Relaxed structures from a DFT study of S on F's site in MgF2 (P42/mnm)

They can include metastable forms and reference structures, such as a clean host or a free molecule. Learned potentials proposed many of the starting structures, and made any amorphous part.

A periodic cell (F127Mg64S, charge +5), relaxed in r2SCAN:
192
Lattice="-9.2388 -9.2388 0 9.2388 -9.2388 0 0 -9.2388 12.1788" pbc="T T T"
F -1.465 -15.293 0.009
Mg -0.195 -13.848 0.017
F 3.2 -10.654 0.045
Mg 4.657 -9.278 0.018
F 6.218 -8.014 0.006
F -1.44 -6.041 0.003
Mg 4.646 -4.668 0.016
F -3.188 -3.297 0.035
Mg -4.49 -4.652 0.072
Mg 8.778 -9.306 0.26
F -6.904 -8.181 0.379
F 0.809 -10.285 1.422
F -8.364 -10.082 1.422
F -3.706 -14.767 1.514
F 0.788 -14.761 1.46
F 3.708 -13.023 1.524
F -5.49 -12.904 1.493
F -0.878 -12.885 1.515
Mg 2.322 -11.583 1.549
Mg -6.889 -11.509 1.513
F 5.552 -10.211 1.509
F -0.945 -8.367 1.522
F 3.772 -8.322 1.488
Mg -2.285 -6.944 1.546
Mg 2.33 -6.946 1.496
F 0.946 -5.518 1.48
F -0.861 -3.706 1.495
Mg -2.357 -16.145 1.59
Mg -2.296 -11.611 1.634
Mg 6.929 -11.626 1.562
F -3.752 -5.628 1.552
F -0.819 -17.397 1.658
Mg 2.299 -15.819 1.669
F -3.712 -10.213 1.783
F 1.568 -17.078 2.973
Mg -4.624 -13.871 3.048
F 1.425 -12.524 3.018
F -7.798 -12.421 3.002
F 3.209 -10.652 3.019
F 7.89 -10.6 2.973
F -6.044 -10.509 3.004
Mg 0.023 -9.273 3.018
Mg 4.633 -9.263 3.013
F -3.277 -7.865 3.023
F 1.418 -7.885 2.982
F -1.397 -6.018 3.027
F 3.22 -6.013 3.002
Mg 0.043 -4.623 3.017
Mg 0.087 -18.457 3.124
F -3.191 -17.113 3.056
F 3.321 -15.271 3.123
F -1.427 -15.205 3.055
Mg -0.031 -13.844 3.103
Mg 4.682 -13.847 3.113
F -3.17 -12.517 3.107
F 6.068 -12.501 3.05
F -1.385 -10.663 3.087
Mg -4.502 -9.351 3.309
F -3.706 -14.799 4.545
F 0.944 -14.82 4.537
F -5.486 -12.899 4.537
F 8.394 -12.927 4.525
Mg 6.979 -11.544 4.539
F 0.934 -10.171 4.529
F 5.538 -10.189 4.507
F -0.887 -8.326 4.521
F 3.713 -8.332 4.507
Mg 2.318 -6.946 4.498
F 0.924 -5.558 4.53
F 0.962 -19.387 4.59
F 3.754 -17.599 4.641
F -0.829 -17.536 4.584
Mg -2.287 -16.18 4.581
F 5.542 -14.794 4.594
F -0.845 -12.951 4.62
F 3.726 -12.94 4.575
Mg -6.913 -11.557 4.563
Mg -2.236 -11.592 4.636
Mg 2.325 -11.564 4.569
Mg -2.286 -6.924 4.561
Mg 2.354 -16.204 4.652
F -3.646 -10.235 4.734
F -1.355 -19.884 6.046
F -6.003 -15.201 5.995
Mg -4.58 -13.851 6.032
F 6.067 -12.508 6.038
Mg 0.055 -9.227 6.005
Mg 4.626 -9.243 5.97
Mg 0.03 -4.643 6.029
Mg 0.035 -18.501 6.118
F -3.194 -17.117 6.081
F 1.447 -17.126 6.144
F -1.369 -15.264 6.095
F 3.226 -15.258 6.135
F 7.847 -15.238 6.081
Mg 0.059 -13.903 6.115
Mg 4.617 -13.851 6.097
F -7.781 -12.518 6.096
F -3.155 -12.52 6.123
F 1.426 -12.471 6.099
F -5.994 -10.652 6.1
F -1.336 -10.633 6.149
F 3.188 -10.598 6.102
F -3.193 -7.879 6.069
F 1.461 -7.834 6.099
Mg 4.65 -18.506 6.191
F -3.681 -19.466 7.426
Mg -2.269 -20.827 7.516
Mg 6.893 -16.165 7.55
Mg -6.811 -16.054 7.493
F -0.872 -8.226 7.495
F -0.844 -22.174 7.556
Mg 2.356 -20.824 7.573
F -0.902 -17.595 7.62
F -5.493 -17.518 7.592
Mg -2.269 -16.192 7.581
F -3.732 -14.866 7.553
F 5.511 -14.822 7.594
F -5.496 -12.998 7.636
F -0.834 -12.943 7.638
Mg -2.265 -11.605 7.6
Mg 2.295 -11.547 7.598
F 0.905 -19.487 7.667
F 3.778 -17.568 7.68
Mg 2.337 -16.198 7.656
F -8.332 -14.829 7.674
F 0.952 -14.786 7.656
F 3.726 -12.92 7.657
F -3.665 -10.207 7.673
F 0.882 -10.106 7.669
Mg -4.475 -18.577 8.861
Mg -0.297 -9.249 8.929
F -3.149 -21.798 9.049
Mg -4.46 -13.92 9.046
Mg -0.166 -23.122 9.057
F -1.417 -19.904 9.082
F 3.208 -19.885 9.104
Mg -0.024 -18.486 9.121
F -1.428 -15.253 9.13
F 7.792 -15.319 9.128
Mg 0.034 -13.873 9.147
Mg 4.659 -13.94 9.098
F -3.159 -12.539 9.104
Mg 4.663 -18.513 9.16
F -7.644 -17.317 9.203
F 6.184 -17.226 9.159
F -3.269 -17.087 9.15
F 1.419 -17.142 9.171
F 3.242 -15.289 9.168
F -6.109 -15.153 9.213
F 1.418 -12.357 9.22
F -1.412 -10.698 9.22
F 3.199 -10.525 9.165
F 1.538 -21.94 9.332
F -3.723 -19.474 10.379
Mg -2.311 -20.862 10.54
Mg 2.314 -23.31 10.611
F -0.91 -22.163 10.643
F 3.813 -22.157 10.649
F -0.959 -17.587 10.645
F -5.747 -17.464 10.568
Mg -2.294 -16.166 10.643
F 3.872 -13.004 10.635
Mg 2.575 -11.687 10.642
F 0.644 -24.118 10.655
Mg 2.334 -20.545 10.657
F 0.775 -19.458 10.689
F 5.499 -19.5 10.675
F 3.763 -17.608 10.68
F 8.61 -17.621 10.714
Mg 2.327 -16.202 10.666
Mg 6.901 -16.191 10.662
F -3.765 -14.831 10.671
F 0.948 -14.765 10.667
F 5.553 -14.825 10.67
F -0.9 -12.981 10.664
Mg -2.37 -11.685 10.651
F -7.727 -18.733 10.943
S -7.237 -17.213 10.877
F 1.539 -21.949 11.973
F 3.079 -24.331 12.118
F -5.75 -19.832 12.134
F 1.444 -12.295 12.095
F -1.475 -10.77 12.131
F -3.238 -21.626 12.175
F -1.78 -19.687 12.166
Mg -3.886 -19.012 12.173
Mg -0.056 -18.442 12.176
F -3.325 -17.172 12.174
F 1.402 -17.126 12.169
F 3.239 -15.272 12.163
Mg 0.031 -13.863 12.168

A periodic cell (F127Mg64S, charge +4, atomic moments summing to 0.8 μB), relaxed in r2SCAN:
192
Lattice="-9.2388 -9.2388 0 9.2388 -9.2388 0 0 -9.2388 12.1788" pbc="T T T"
Mg -4.627 -13.841 0.009
F 1.409 -12.458 0.044
F 5.932 -12.445 0.027
F 7.76 -10.708 0.019
F -6.012 -10.58 0.025
F 6.076 -7.866 0
F -3.315 -7.846 0.003
F 1.36 -7.819 0.008
F 3.223 -6.005 0.018
Mg -0.019 -4.62 0.01
F 1.352 -3.15 0.016
F -1.318 -15.268 0.051
F -6.253 -6.369 0.135
S 2.099 -16.516 1.388
F -0.974 -12.899 1.43
Mg 2.27 -11.356 1.448
F -3.775 -5.583 1.432
F -0.802 -17.524 1.501
Mg -2.342 -16.18 1.509
F -3.674 -14.738 1.515
F -5.513 -12.915 1.537
Mg -6.924 -11.562 1.526
Mg 6.875 -11.573 1.528
Mg -2.369 -11.48 1.497
F 5.503 -10.164 1.527
F 0.849 -10.1 1.504
F -8.267 -10.012 1.476
F -3.79 -10.046 1.534
F 3.68 -8.354 1.508
F -0.98 -8.341 1.525
F -5.876 -8.239 1.506
Mg -2.313 -6.954 1.498
Mg 2.291 -6.915 1.512
F 0.878 -5.512 1.534
F -0.973 -3.722 1.52
F 0.973 -14.597 1.701
F 3.52 -13.172 1.653
F 1.523 -17.097 2.937
F -3.193 -17.105 3.029
F -1.415 -15.294 3.032
Mg -4.615 -13.861 3.042
Mg 2.31 -13.888 3.028
Mg -0.409 -13.714 3.042
F -7.894 -12.378 3.034
F 1.249 -12.349 3.024
F 3.203 -10.673 3.022
F 7.804 -10.671 3.014
F -6.019 -10.573 3.023
F -1.427 -10.648 3.05
Mg -0.041 -9.204 3.039
Mg 4.61 -9.219 3.029
F -3.334 -7.794 3.042
F 1.365 -7.828 3.018
F -1.538 -5.97 3.046
F 3.234 -6.023 3.017
Mg -0.029 -4.602 3.041
Mg -0.092 -18.58 3.052
Mg 4.993 -14.014 3.099
F -3.167 -12.454 3.05
F 6.007 -12.451 3.053
F 3.433 -15.384 3.21
Mg -4.503 -9.357 3.207
F 1.085 -14.699 4.336
F 3.549 -13.075 4.345
F 0.953 -19.302 4.535
F -0.853 -17.538 4.517
F -5.513 -12.912 4.534
F 5.518 -10.149 4.534
F 3.678 -8.356 4.545
Mg 2.294 -6.916 4.512
F 0.884 -5.517 4.531
F 3.719 -17.649 4.601
Mg -2.328 -16.188 4.577
F -3.674 -14.748 4.551
F 8.281 -12.949 4.56
Mg -6.932 -11.543 4.573
Mg -2.304 -11.542 4.633
Mg 6.92 -11.53 4.589
Mg 2.306 -11.371 4.628
F 0.876 -10.109 4.556
F -0.967 -8.348 4.551
Mg -2.296 -6.954 4.624
Mg 2.423 -16.266 4.749
F 5.564 -14.777 4.72
F -0.919 -12.94 4.67
F -3.664 -10.172 4.684
F -1.318 -15.274 6.046
F -6.013 -15.244 6.01
F 1.439 -12.466 6.036
F 1.364 -7.826 6.022
F 1.374 -21.674 6.069
F -1.394 -19.863 6.061
F 3.22 -19.873 6.092
Mg -4.6 -18.457 6.064
Mg -0.008 -18.47 6.113
F -3.202 -17.073 6.08
F 5.999 -17.087 6.12
F 1.375 -17.036 6.128
F 3.216 -15.228 6.144
Mg -4.619 -13.84 6.066
F -3.213 -12.45 6.124
F 5.948 -12.426 6.062
F 3.264 -10.654 6.118
F -1.382 -10.641 6.127
Mg -0.032 -9.21 6.097
F -1.383 -6.044 6.114
Mg -0.007 -4.617 6.067
Mg 4.636 -18.513 6.194
Mg 4.629 -13.856 6.195
Mg 0.008 -13.83 6.17
Mg -6.939 -16.158 7.474
F -0.933 -22.193 7.578
Mg -2.311 -20.777 7.596
Mg 2.298 -20.788 7.603
F -3.696 -19.371 7.573
F 0.921 -19.369 7.611
F -5.551 -17.558 7.562
F -0.917 -17.558 7.615
F 3.694 -17.558 7.641
Mg -2.298 -16.15 7.603
Mg 6.929 -16.171 7.644
F -8.319 -14.76 7.592
F -3.682 -14.747 7.574
F 0.93 -14.738 7.637
F -5.538 -12.939 7.588
F -0.905 -12.932 7.648
F 3.685 -12.947 7.644
Mg -2.301 -11.538 7.649
Mg 2.3 -11.542 7.643
F 0.916 -10.141 7.591
F -0.923 -8.335 7.631
Mg 2.302 -16.158 7.707
F 5.536 -14.769 7.664
F -3.693 -10.149 7.683
Mg -4.63 -18.47 9.045
F -7.835 -17.07 9.047
F -5.984 -15.237 8.978
Mg -0.011 -23.094 9.079
F -3.218 -21.7 9.109
F 1.394 -21.724 9.134
F -1.375 -19.894 9.107
F 3.229 -19.901 9.142
Mg -0.007 -18.475 9.137
F -3.278 -17.04 9.119
F -1.427 -15.232 9.139
Mg -4.612 -13.842 9.075
F 3.201 -10.604 9.149
Mg 0.007 -9.238 9.116
Mg 4.611 -18.465 9.174
F 1.378 -17.068 9.177
F 6.037 -17.079 9.178
F 7.88 -15.27 9.159
F 3.227 -15.246 9.182
Mg 4.622 -13.85 9.181
Mg -0.011 -13.846 9.177
F -3.243 -12.467 9.159
F 1.361 -12.411 9.163
F -1.376 -10.638 9.197
Mg -6.862 -16.119 10.368
F -3.682 -19.395 10.514
F -0.892 -22.196 10.619
Mg -2.29 -20.801 10.605
Mg 2.288 -20.784 10.622
F -0.967 -17.567 10.64
Mg -2.338 -16.161 10.631
Mg -2.354 -11.571 10.648
F 0.968 -24.076 10.735
F 3.6 -22.313 10.696
F 0.89 -19.396 10.68
F 5.532 -19.389 10.674
F -5.602 -17.566 10.695
F 3.697 -17.564 10.682
F 8.433 -17.507 10.716
Mg 2.3 -16.155 10.689
Mg 6.948 -16.145 10.667
F -3.838 -14.827 10.679
F 0.905 -14.744 10.681
F 5.568 -14.737 10.698
F -0.959 -12.955 10.69
F 3.7 -12.92 10.68
Mg 2.303 -11.536 10.665
F 0.971 -10.03 10.723
Mg -4.5 -18.611 12.016
Mg -0.032 -23.032 12.122
F 3.269 -19.924 12.141
Mg 4.636 -23.053 12.155
F -3.267 -21.614 12.161
F -1.464 -19.833 12.157
Mg 9.068 -18.631 12.16
Mg 4.628 -18.459 12.171
Mg -0.047 -18.433 12.15
F -1.455 -15.262 12.169

A periodic cell (F51Mg26S, charge +4, atomic moments summing to 0.8 μB), relaxed in r2SCAN:
78
Lattice="9.2388 0 -3.0447 0 4.6194 -9.1341 4.6194 9.2388 0" pbc="T T T"
F 8.236 5.482 -10.739
Mg 6.836 6.971 -10.713
Mg 11.426 11.336 -10.717
F 10.223 12.867 -10.735
F 10.19 8.106 -10.591
F 8.223 10.138 -10.504
F 7.908 7.803 -9.256
Mg 4.625 9.42 -9.26
Mg 4.726 4.402 -9.195
Mg 9.092 4.414 -9.238
F 10.457 6.206 -9.206
F 3.485 7.722 -9.208
F 12.431 12.261 -9.239
F 10.561 10.56 -9.145
F 5.905 10.833 -9.149
F 7.919 12.354 -9.146
F 5.81 6.179 -9.038
Mg 9.105 9.33 -8.976
F 0.96 3.936 -7.753
F 8.218 5.465 -7.839
S 1.363 6.623 -7.843
F 3.666 5.265 -7.681
Mg 7.122 7.022 -7.688
F 5.604 8.449 -7.676
F 3.611 10.004 -7.679
F 5.655 3.716 -7.626
Mg 4.378 6.977 -7.649
F 10.152 8.345 -7.623
F 12.879 10.101 -7.591
Mg 11.541 11.483 -7.617
Mg 6.924 11.615 -7.629
F 8.19 10.105 -7.512
Mg 9.132 4.687 -6.352
F 5.798 6.213 -6.336
F 10.595 5.975 -6.217
F 3.4 7.778 -6.179
F 5.894 10.815 -6.153
F 3.252 3.161 -6.099
F 7.954 3.156 -6.108
Mg 4.653 4.464 -6.096
F 7.876 7.813 -6.125
Mg 4.601 9.417 -6.072
F 10.583 10.689 -6.088
Mg 9.238 9.264 -6.048
F 8.184 5.51 -4.865
F 0.911 3.768 -4.69
F 3.72 5.549 -4.688
Mg 11.443 6.83 -4.661
Mg 6.842 7.034 -4.657
Mg 2.296 2.314 -4.614
Mg 6.925 2.309 -4.592
F 5.64 3.793 -4.586
Mg 2.422 7.039 -4.57
F 10.166 8.293 -4.609
F 5.561 8.471 -4.592
F 8.254 10.083 -4.522
F 12.871 10.108 -4.544
F 10.447 5.782 -3.152
F 5.971 1.427 -3.061
F 3.27 3.271 -3.15
F 7.873 3.282 -3.063
Mg 4.636 4.691 -3.131
Mg 8.662 5.043 -3.113
F 6.076 6.055 -3.096
F 7.959 7.647 -3.095
F 12.356 7.564 -3.083
Mg 13.561 8.986 -3.146
Mg 9.282 9.159 -3.097
F 1.384 1.555 -3.003
F 3.282 7.815 -3.012
Mg 4.623 9.322 -3.038
Mg 2.672 2.247 -1.681
F 5.567 3.825 -1.574
F 3.614 5.476 -1.63
F 3.74 0.718 -1.516
Mg 6.889 7.03 -1.525
F 5.591 8.489 -1.506
F 1.102 2.299 -0.415

A periodic cell (F127Mg64S, charge +4, atomic moments summing to 0.8 μB), relaxed in r2SCAN:
192
Lattice="-9.2388 -9.2388 0 9.2388 -9.2388 0 0 -9.2388 12.1788" pbc="T T T"
F -1.336 -15.155 0.019
Mg -0.455 -13.429 0.001
F -1.287 -10.853 0
F 6.043 -7.817 0.005
F -5.762 -6.135 0.001
F 3.221 -6.028 0.001
F 1.315 -3.133 -0.001
F -1.462 -1.483 0.015
F -3.437 -7.705 0.194
S 1.428 -16.482 1.349
F -0.858 -17.506 1.468
Mg -2.374 -16.127 1.526
F -3.686 -14.712 1.525
F 3.658 -13.014 1.49
F -5.528 -12.937 1.496
Mg -6.94 -11.571 1.503
Mg 2.288 -11.569 1.522
Mg 6.844 -11.592 1.506
F -3.656 -10.163 1.527
F 0.889 -10.209 1.518
F 5.502 -10.148 1.499
F -8.27 -9.94 1.472
F -5.602 -8.597 1.505
F -0.949 -8.434 1.495
F 3.674 -8.35 1.504
Mg -4.816 -6.912 1.542
Mg -2.046 -6.887 1.506
Mg 2.287 -6.931 1.501
F 0.862 -5.527 1.489
F -3.646 -5.424 1.514
F -1.004 -3.763 1.493
F 0.943 -15.006 1.629
Mg -2.326 -11.553 1.593
F -0.933 -12.964 1.733
F -3.445 -7.699 2.836
F -3.205 -17.078 3.019
F 1.259 -16.873 3.025
F -1.325 -15.279 3.027
F 3.373 -15.33 2.967
Mg -4.652 -13.847 3.043
F 1.386 -12.53 3.031
F -7.922 -12.383 2.994
F 5.957 -12.396 3.047
F -6.031 -10.706 3.034
F 3.214 -10.699 3.037
F 7.793 -10.677 2.971
Mg 4.589 -9.236 3.027
F 1.351 -7.831 3.01
F 3.209 -6.016 2.999
Mg -0.013 -4.592 3.006
Mg -0.127 -18.589 3.077
Mg 4.579 -13.69 3.12
F -3.259 -12.416 3.09
F -1.404 -10.657 3.082
Mg -4.619 -9.416 3.1
Mg 0.006 -9.264 3.053
F -1.396 -6.038 3.076
Mg -0.103 -13.763 3.286
F 0.933 -19.325 4.516
F -0.908 -17.558 4.525
F 3.677 -17.573 4.486
F -3.689 -14.741 4.533
F 5.499 -14.729 4.539
F -5.572 -12.955 4.546
F 8.28 -12.931 4.495
F 5.519 -10.109 4.542
F -0.999 -8.339 4.517
F 3.672 -8.324 4.528
Mg 2.295 -6.911 4.517
F 0.914 -5.491 4.498
Mg -2.334 -16.169 4.571
F 0.968 -14.733 4.59
F 3.621 -12.973 4.619
Mg -6.963 -11.567 4.564
Mg -2.332 -11.52 4.635
Mg 2.28 -11.524 4.596
Mg 6.9 -11.513 4.56
F -3.681 -10.097 4.609
F 0.889 -10.144 4.565
Mg -2.342 -6.893 4.592
Mg 2.428 -16.065 4.663
F -0.963 -12.92 4.723
F 3.201 -19.858 6.049
F -1.398 -19.83 6.029
F -6.02 -15.252 6.042
F 5.968 -12.405 6.044
F 1.358 -7.799 6.038
Mg -0.021 -4.606 5.973
F 1.351 -21.668 6.067
Mg 4.589 -18.462 6.122
Mg 0.012 -18.442 6.094
F -3.249 -17.053 6.077
F 1.417 -17.034 6.056
F 5.96 -17.033 6.069
F -1.371 -15.275 6.067
F 7.827 -15.248 6.075
Mg -4.624 -13.844 6.056
Mg 4.63 -13.821 6.14
F -3.259 -12.413 6.116
F 1.366 -12.434 6.108
F -1.401 -10.6 6.118
F 3.209 -10.621 6.088
Mg -0.019 -9.207 6.078
Mg 4.579 -9.199 6.058
F 3.281 -15.25 6.165
Mg -0.001 -13.855 6.19
F -0.992 -22.135 7.427
Mg -2.349 -20.726 7.539
Mg -6.958 -16.135 7.527
F -8.361 -14.735 7.539
Mg 2.301 -20.77 7.58
F 0.906 -19.371 7.607
F -3.718 -19.346 7.56
F -0.93 -17.559 7.605
F 3.67 -17.574 7.623
F -5.571 -17.545 7.633
Mg -2.322 -16.155 7.588
Mg 6.915 -16.163 7.606
F -3.7 -14.743 7.58
F 5.572 -14.726 7.633
F -5.556 -12.93 7.565
F 3.688 -12.932 7.633
Mg -2.304 -11.504 7.621
Mg 2.298 -11.522 7.613
F -3.71 -10.111 7.622
F 0.943 -10.068 7.619
F -0.901 -8.282 7.611
Mg 2.296 -16.168 7.66
F 0.923 -14.759 7.651
F -0.941 -12.941 7.655
Mg -0.131 -22.989 8.862
Mg -4.595 -13.791 9.049
F 1.366 -21.772 9.122
F -3.235 -21.668 9.084
F -1.398 -19.887 9.079
F 3.201 -19.899 9.124
Mg -4.598 -18.516 9.075
Mg -0.029 -18.462 9.123
Mg 4.599 -18.467 9.138
F -3.272 -17.055 9.141
F 6.014 -17.053 9.133
F -1.398 -15.27 9.121
F -6.016 -15.168 9.051
Mg 4.604 -13.849 9.136
F -3.246 -12.405 9.121
F 1.359 -12.408 9.139
Mg 0.024 -9.174 9.113
F 1.354 -17.067 9.165
F -7.817 -16.938 9.197
F 3.232 -15.267 9.158
F 7.924 -15.266 9.159
Mg -0.01 -13.846 9.151
F -1.365 -10.595 9.16
F 3.235 -10.637 9.15
F -0.919 -22.21 10.446
Mg -6.571 -16.196 10.511
F 3.62 -22.232 10.604
Mg -2.318 -20.782 10.569
Mg 2.273 -20.791 10.611
F -3.628 -19.377 10.635
F 0.87 -19.432 10.633
Mg 6.907 -16.159 10.641
Mg -2.321 -16.144 10.602
F -3.734 -14.742 10.622
Mg 2.295 -11.564 10.633
Mg -2.334 -11.534 10.608
F 5.525 -19.363 10.659
F -5.48 -17.688 10.712
F -1.026 -17.645 10.709
F 3.679 -17.581 10.663
F 8.328 -17.549 10.69
Mg 2.295 -16.161 10.665
F 0.92 -14.732 10.663
F 5.57 -14.731 10.659
F -0.955 -12.946 10.652
F 3.716 -12.937 10.67
F 0.982 -10.017 10.697
F 1.131 -25.391 11.791
Mg 4.623 -22.95 12.082
F 5.972 -21.648 12.131
Mg -4.567 -18.685 12.148
F -1.396 -15.279 12.109
Mg -0.011 -13.83 12.148
Mg -0.179 -9.402 12.11
F 1.3 -21.865 12.16
F -3.086 -21.766 12.172
F -6.001 -19.954 12.164
F 3.178 -19.957 12.16
Mg 0.022 -18.531 12.161
Mg 4.584 -18.48 12.168
F 1.354 -17.086 12.17
Mg 4.608 -13.867 12.17

A periodic cell (F51Mg26S, charge +4, atomic moments summing to 0.8 μB), relaxed in r2SCAN:
78
Lattice="9.2388 0 -3.0447 0 4.6194 -9.1341 4.6194 9.2388 0" pbc="T T T"
F 8.272 5.48 -10.654
Mg 6.829 6.952 -10.687
F 8.301 10.062 -10.678
Mg 11.392 11.412 -10.679
F 10.179 12.956 -10.719
F 10.211 8.05 -10.63
F 10.489 6.154 -9.317
Mg 9.066 4.352 -9.17
Mg 4.635 4.452 -9.22
F 7.89 7.792 -9.218
Mg 4.608 9.481 -9.202
F 5.972 10.78 -9.156
F 7.912 12.344 -9.159
F 12.378 12.259 -9.185
F 10.521 10.583 -9.129
F 5.777 6.172 -8.956
F 3.168 7.63 -9.031
Mg 9.053 9.366 -9.016
F 0.956 3.885 -7.68
F 8.339 5.438 -7.725
S 1.688 6.655 -7.716
F 10.148 8.312 -7.683
F 5.561 8.46 -7.665
F 5.547 3.737 -7.637
F 3.504 5.321 -7.622
Mg 4.459 6.944 -7.602
Mg 7.207 6.95 -7.63
F 3.579 10.022 -7.633
F 12.842 10.082 -7.556
Mg 11.485 11.489 -7.585
Mg 6.923 11.604 -7.63
F 8.197 10.105 -7.51
F 5.793 6.178 -6.328
Mg 9.269 4.555 -6.158
F 10.616 6.028 -6.188
F 3.362 7.742 -6.166
F 5.897 10.796 -6.155
F 3.246 3.173 -6.116
F 7.864 3.169 -6.123
F 7.858 7.823 -6.086
Mg 9.244 9.238 -6.05
F 10.575 10.667 -6.059
Mg 4.669 4.438 -6.028
Mg 4.582 9.431 -6.034
F 8.187 5.523 -4.773
F 0.952 3.748 -4.663
F 3.705 5.549 -4.664
Mg 2.312 2.298 -4.635
Mg 6.94 2.292 -4.567
Mg 11.428 6.856 -4.582
Mg 6.877 7.012 -4.582
F 10.146 8.319 -4.565
F 5.51 8.41 -4.607
F 8.267 10.112 -4.572
F 8.36 0.929 -4.488
F 10.155 3.669 -4.512
F 5.639 3.776 -4.526
Mg 2.463 7.067 -4.443
F 3.285 3.26 -3.194
Mg 8.988 4.74 -3.236
F 1.392 1.48 -3.07
Mg 4.627 4.675 -3.078
F 10.502 5.913 -3.065
F 5.982 6.088 -3.059
F 7.86 7.809 -3.062
Mg 13.606 9.018 -3.077
Mg 9.21 9.245 -3.079
F 5.97 1.422 -3.039
F 7.87 3.185 -3.008
F 12.393 7.607 -3.028
Mg 4.652 9.292 -3.005
F 3.286 7.847 -2.911
Mg 2.44 2.427 -1.73
F 3.576 5.45 -1.575
Mg 6.927 6.975 -1.557
F 3.65 0.897 -1.473
F 5.457 3.749 -1.465
F 5.6 8.462 -1.447
